Computed properties of Mg3CuAg2 (P4/mmm)

This crystal was modelled from Mg3AuAg2 (P4/mmm) by replacing Au by Cu.

How was it computed?
The geometry is from r2SCAN (our DFT code, 500 eV cutoff) under symmetry constraints. Values from the hybrid HSE06 (our DFT code) follow a separate relaxation.

Computing times, on virtual CPUs of a shared AMD EPYC server
Method | k-points | One run
r2SCAN (our DFT code) | 11×11×4 | 43 s on 1 CPU
r2SCAN+SOC (our DFT code) | 11×11×4 | 98 s on 2 CPUs
MS-PBEl (VASP) | 11×11×4 | not given
HSE06 (our DFT code) | 9×9×3 | 42 s on 4 CPUs
One run is the wall time to compute the 6-atom cell from scratch, at fixed geometry with those k-points, plus any analysis of its bands, orbitals and charges, which differs between methods.

The plasma energy is the unscreened one, from the bands' slopes on the Fermi surface, which was sampled on a fine grid of its own, and not on the k-mesh. It is not the plasmon's energy, which is shifted by transitions between bands. Among metals that have been measured, Drude fits to optical data mostly come within 10% of such values for simple and noble metals. They are up to about 40% lower for transition metals and their compounds, and lower still for strongly correlated ones. The mean over directions is a root mean square. The resistivity is only the part that phonons cause in a perfect, ordered crystal, by the Boltzmann equation with harmonic phonons and no thermal expansion. In tests, half of 74 compounds measured 1.1 to 2 times r2SCAN's value, or 1.2 to 2.1 times PBEsol's, in part from their defects. A quarter measured more, carbides often several times as much, and a few about a third less than was computed. The mean over directions is the inverse of the mean conductivity, and is near a polycrystal's value. HSE06 tends to make a metal's bands too wide and its moments too large, so a GGA is often nearer to measurement.

Where are the atoms?
The crystal is tetragonal (P4/mmm). Its primitive cell in fractional coordinates:
a, b, c = 3.215, 3.215, 9.934 Å; α, β, γ = 90°, 90°, 90°
Mg 0 0 0
Mg 0 0 0.3476
Mg 0 0 0.6524
Ag 0.5 0.5 0.1744
Ag 0.5 0.5 0.8256
Cu 0.5 0.5 0.5

What does the calculation predict?
Property | Method and value
Formation energy (eV/atom) | r2SCAN gives −0.152, HSE06 gives −0.178
Volume per atom (Å³) | r2SCAN gives 17.11, HSE06 gives 17.62
Resistivity from phonons at 300 K (mean over directions), in μΩ cm | r2SCAN gives 4.12
Drude plasma energy (mean over directions), in eV | r2SCAN gives 8.32

It has no band gap in r2SCAN. It has none in HSE06 either. The force field EAM has no result, as it relaxes the crystal to another structure.

What is known of its stability?
At 0 K, r2SCAN finds no imaginary vibration in a supercell of 192 atoms.